Relaxed structures: MnRhCoSi

In MnRhCoSi, one Co atom in 8 was replaced by Ni or Ga. All runs used one cell of 32 atoms, in which the atoms and the lattice relaxed.

Ni substituting for Co in MnRhCoSi (F-43m), 1 in 8, spin-polarized, relaxed in r2SCAN:
{"group": "F-43m", "cell": {"a": 11.609}, "sites": [["Co", "4c", 0.25, 0.25, 0.25], ["Co", "24f", 0, 0, 0.25], ["Mn", "16e", 0.1243, 0.1243, 0.6243], ["Mn", "16e", 0.1253, 0.1253, 0.1253], ["Ni", "4d", 0.25, 0.25, 0.75], ["Rh", "4a", 0, 0, 0], ["Rh", "4b", 0, 0, 0.5], ["Rh", "24g", 0.0014, 0.25, 0.75], ["Si", "16e", 0.1232, 0.1232, 0.8768], ["Si", "16e", 0.1247, 0.1247, 0.3753]]}

Ni substituting for Co in MnRhCoSi (F-43m), 1 in 8, spin-polarized, relaxed in PBEsol:
{"group": "F-43m", "cell": {"a": 11.526}, "sites": [["Co", "4c", 0.25, 0.25, 0.25], ["Co", "24f", 0, 0, 0.2498], ["Mn", "16e", 0.1248, 0.1248, 0.6248], ["Mn", "16e", 0.1251, 0.1251, 0.1251], ["Ni", "4d", 0.25, 0.25, 0.75], ["Rh", "4a", 0, 0, 0], ["Rh", "4b", 0, 0, 0.5], ["Rh", "24g", 0.0001, 0.25, 0.25], ["Si", "16e", 0.1246, 0.1246, 0.8754], ["Si", "16e", 0.1253, 0.1253, 0.3747]]}

Ga substituting for Co in MnRhCoSi (F-43m), 1 in 8, spin-polarized, relaxed in r2SCAN:
{"group": "F-43m", "cell": {"a": 11.657}, "sites": [["Co", "4c", 0.25, 0.25, 0.25], ["Co", "24f", 0, 0, 0.2493], ["Ga", "4d", 0.25, 0.25, 0.75], ["Mn", "16e", 0.1235, 0.1235, 0.6235], ["Mn", "16e", 0.1263, 0.1263, 0.1263], ["Rh", "4a", 0, 0, 0], ["Rh", "4b", 0, 0, 0.5], ["Rh", "24g", 0.0015, 0.25, 0.75], ["Si", "16e", 0.1196, 0.1196, 0.8804], ["Si", "16e", 0.1253, 0.1253, 0.3747]]}

Ga substituting for Co in MnRhCoSi (F-43m), 1 in 8, spin-polarized, relaxed in PBEsol:
{"group": "F-43m", "cell": {"a": 11.584}, "sites": [["Co", "4c", 0.25, 0.25, 0.25], ["Co", "24f", 0, 0, 0.2494], ["Ga", "4d", 0.25, 0.25, 0.75], ["Mn", "16e", 0.1236, 0.1236, 0.6236], ["Mn", "16e", 0.1263, 0.1263, 0.1263], ["Rh", "4a", 0, 0, 0], ["Rh", "4b", 0, 0, 0.5], ["Rh", "24g", 0.0012, 0.25, 0.75], ["Si", "16e", 0.1194, 0.1194, 0.8806], ["Si", "16e", 0.1255, 0.1255, 0.3745]]}
